Relaxed structures: TiNbRu4IrAl3

Biaxial strain was applied to TiNbRu4IrAl3 in the (100) plane. Positive strain is tensile. Indices refer to the conventional cell of the ordered crystal (Amm2). The atoms and the rest of the lattice relaxed, so that the only stress is the imposed one.

TiNbRu4IrAl3 (Amm2), relaxed in r2SCAN (VASP):
{"group": "Amm2", "cell": {"a": 3.074, "b": 4.317, "c": 21.336}, "sites": [["Al", "2a", 0, 0, 0.4017], ["Al", "2a", 0, 0, 0.8045], ["Al", "2a", 0, 0, 0.9953], ["Ir", "2b", 0.5, 0, 0.0995], ["Nb", "2a", 0, 0, 0.2065], ["Ru", "2b", 0.5, 0, 0.3016], ["Ru", "2b", 0.5, 0, 0.5002], ["Ru", "2b", 0.5, 0, 0.6979], ["Ru", "2b", 0.5, 0, 0.8999], ["Ti", "2a", 0, 0, 0.5929]]}

TiNbRu4IrAl3 (Amm2), -0.75% biaxial strain in the (100) plane, relaxed in r2SCAN (VASP):
{"group": "Amm2", "cell": {"a": 3.093, "b": 4.285, "c": 21.175}, "sites": [["Al", "2a", 0, 0, 0.4017], ["Al", "2a", 0, 0, 0.8046], ["Al", "2a", 0, 0, 0.9952], ["Ir", "2b", 0.5, 0, 0.0994], ["Nb", "2a", 0, 0, 0.2065], ["Ru", "2b", 0.5, 0, 0.3016], ["Ru", "2b", 0.5, 0, 0.5002], ["Ru", "2b", 0.5, 0, 0.6981], ["Ru", "2b", 0.5, 0, 0.8999], ["Ti", "2a", 0, 0, 0.5927]]}

TiNbRu4IrAl3 (Amm2), -0.75% biaxial strain in the (100) plane, relaxed in PBEsol (VASP):
{"group": "Amm2", "cell": {"a": 3.083, "b": 4.263, "c": 21.078}, "sites": [["Al", "2a", 0, 0, 0.4018], ["Al", "2a", 0, 0, 0.804], ["Al", "2a", 0, 0, 0.9956], ["Ir", "2b", 0.5, 0, 0.0996], ["Nb", "2a", 0, 0, 0.2063], ["Ru", "2b", 0.5, 0, 0.3015], ["Ru", "2b", 0.5, 0, 0.5006], ["Ru", "2b", 0.5, 0, 0.6978], ["Ru", "2b", 0.5, 0, 0.8999], ["Ti", "2a", 0, 0, 0.593]]}

TiNbRu4IrAl3 (Amm2), -1.5% biaxial strain in the (100) plane, relaxed in r2SCAN (VASP):
{"group": "Amm2", "cell": {"a": 3.114, "b": 4.253, "c": 21.015}, "sites": [["Al", "2a", 0, 0, 0.4017], ["Al", "2a", 0, 0, 0.8047], ["Al", "2a", 0, 0, 0.9952], ["Ir", "2b", 0.5, 0, 0.0994], ["Nb", "2a", 0, 0, 0.2065], ["Ru", "2b", 0.5, 0, 0.3016], ["Ru", "2b", 0.5, 0, 0.5001], ["Ru", "2b", 0.5, 0, 0.6983], ["Ru", "2b", 0.5, 0, 0.8999], ["Ti", "2a", 0, 0, 0.5927]]}

TiNbRu4IrAl3 (Amm2), -1.5% biaxial strain in the (100) plane, relaxed in PBEsol (VASP):
{"group": "Amm2", "cell": {"a": 3.107, "b": 4.231, "c": 20.919}, "sites": [["Al", "2a", 0, 0, 0.4017], ["Al", "2a", 0, 0, 0.8042], ["Al", "2a", 0, 0, 0.9956], ["Ir", "2b", 0.5, 0, 0.0996], ["Nb", "2a", 0, 0, 0.2062], ["Ru", "2b", 0.5, 0, 0.3015], ["Ru", "2b", 0.5, 0, 0.5005], ["Ru", "2b", 0.5, 0, 0.6979], ["Ru", "2b", 0.5, 0, 0.8999], ["Ti", "2a", 0, 0, 0.5929]]}

TiNbRu4IrAl3 (Amm2), -2.25% biaxial strain in the (100) plane, relaxed in r2SCAN (VASP):
{"group": "Amm2", "cell": {"a": 3.138, "b": 4.22, "c": 20.855}, "sites": [["Al", "2a", 0, 0, 0.4017], ["Al", "2a", 0, 0, 0.8048], ["Al", "2a", 0, 0, 0.9952], ["Ir", "2b", 0.5, 0, 0.0993], ["Nb", "2a", 0, 0, 0.2063], ["Ru", "2b", 0.5, 0, 0.3017], ["Ru", "2b", 0.5, 0, 0.5], ["Ru", "2b", 0.5, 0, 0.6984], ["Ru", "2b", 0.5, 0, 0.8999], ["Ti", "2a", 0, 0, 0.5926]]}

TiNbRu4IrAl3 (Amm2), -2.25% biaxial strain in the (100) plane, relaxed in PBEsol (VASP):
{"group": "Amm2", "cell": {"a": 3.132, "b": 4.199, "c": 20.76}, "sites": [["Al", "2a", 0, 0, 0.4017], ["Al", "2a", 0, 0, 0.8043], ["Al", "2a", 0, 0, 0.9957], ["Ir", "2b", 0.5, 0, 0.0995], ["Nb", "2a", 0, 0, 0.2061], ["Ru", "2b", 0.5, 0, 0.3015], ["Ru", "2b", 0.5, 0, 0.5004], ["Ru", "2b", 0.5, 0, 0.6981], ["Ru", "2b", 0.5, 0, 0.8999], ["Ti", "2a", 0, 0, 0.5928]]}

TiNbRu4IrAl3 (Amm2), -2.25% biaxial strain in the (100) plane, other dimensions held, relaxed in r2SCAN (VASP):
{"group": "Amm2", "cell": {"a": 3.074, "b": 4.22, "c": 20.855}, "sites": [["Al", "2a", 0, 0, 0.4017], ["Al", "2a", 0, 0, 0.8047], ["Al", "2a", 0, 0, 0.995], ["Ir", "2b", 0.5, 0, 0.0991], ["Nb", "2a", 0, 0, 0.2066], ["Ru", "2b", 0.5, 0, 0.3021], ["Ru", "2b", 0.5, 0, 0.4999], ["Ru", "2b", 0.5, 0, 0.6982], ["Ru", "2b", 0.5, 0, 0.8999], ["Ti", "2a", 0, 0, 0.5927]]}

TiNbRu4IrAl3 (Amm2), -2.25% biaxial strain in the (100) plane, other dimensions held, relaxed in PBEsol (VASP):
{"group": "Amm2", "cell": {"a": 3.061, "b": 4.199, "c": 20.76}, "sites": [["Al", "2a", 0, 0, 0.4018], ["Al", "2a", 0, 0, 0.8041], ["Al", "2a", 0, 0, 0.9954], ["Ir", "2b", 0.5, 0, 0.0992], ["Nb", "2a", 0, 0, 0.2064], ["Ru", "2b", 0.5, 0, 0.3021], ["Ru", "2b", 0.5, 0, 0.5003], ["Ru", "2b", 0.5, 0, 0.6979], ["Ru", "2b", 0.5, 0, 0.8999], ["Ti", "2a", 0, 0, 0.5929]]}
